Relaxed structures: InAl4N4As

In InAl4N4As, a fraction x of the As atoms was replaced by Sb. Every composition used one cell of 20 atoms with 2 of these sites, and the atoms and the lattice relaxed.

InAl4N4As (I-4), relaxed in HSE06 (VASP):
{"group": "I-4", "cell": {"a": 7.396, "c": 4.824}, "sites": [["Al", "8g", 0.1169, 0.7784, 0.7976], ["As", "2b", 0, 0, 0.5], ["In", "2c", 0, 0.5, 0.25], ["N", "8g", 0.1044, 0.2932, 0.9681]]}

In2Al8N8SbAs (P-4), relaxed in PBEsol (VASP):
{"group": "P-4", "cell": {"a": 7.447, "c": 4.916}, "sites": [["Al", "4h", 0.1245, 0.233, 0.1881], ["Al", "4h", 0.279, 0.6187, 0.3006], ["As", "1c", 0.5, 0.5, 0], ["In", "2g", 0, 0.5, 0.7419], ["N", "4h", 0.1047, 0.7009, 0.0332], ["N", "4h", 0.2094, 0.399, 0.4668], ["Sb", "1b", 0, 0, 0.5]]}

In2Al8N8SbAs (P-4), relaxed in r2SCAN (VASP):
{"group": "P-4", "cell": {"a": 7.459, "c": 4.906}, "sites": [["Al", "4h", 0.1233, 0.232, 0.1897], ["Al", "4h", 0.2801, 0.6174, 0.2991], ["As", "1c", 0.5, 0.5, 0], ["In", "2g", 0, 0.5, 0.7419], ["N", "4h", 0.1055, 0.7017, 0.0339], ["N", "4h", 0.2103, 0.3987, 0.4661], ["Sb", "1b", 0, 0, 0.5]]}

InAl4N4Sb (I-4), relaxed in HSE06 (VASP):
{"group": "I-4", "cell": {"a": 7.477, "c": 4.98}, "sites": [["Al", "8g", 0.1248, 0.7689, 0.8127], ["In", "2c", 0, 0.5, 0.25], ["N", "8g", 0.1013, 0.2963, 0.9659], ["Sb", "2b", 0, 0, 0.5]]}

InAl4N4Sb (I-4), relaxed in PBEsol (VASP):
{"group": "I-4", "cell": {"a": 7.478, "c": 4.999}, "sites": [["Al", "8g", 0.1261, 0.7678, 0.8143], ["In", "2c", 0, 0.5, 0.25], ["N", "8g", 0.101, 0.2963, 0.9654], ["Sb", "2b", 0, 0, 0.5]]}

InAl4N4Sb (I-4), relaxed in r2SCAN (VASP):
{"group": "I-4", "cell": {"a": 7.499, "c": 4.988}, "sites": [["Al", "8g", 0.1245, 0.7691, 0.8124], ["In", "2c", 0, 0.5, 0.25], ["N", "8g", 0.1016, 0.2954, 0.9648], ["Sb", "2b", 0, 0, 0.5]]}
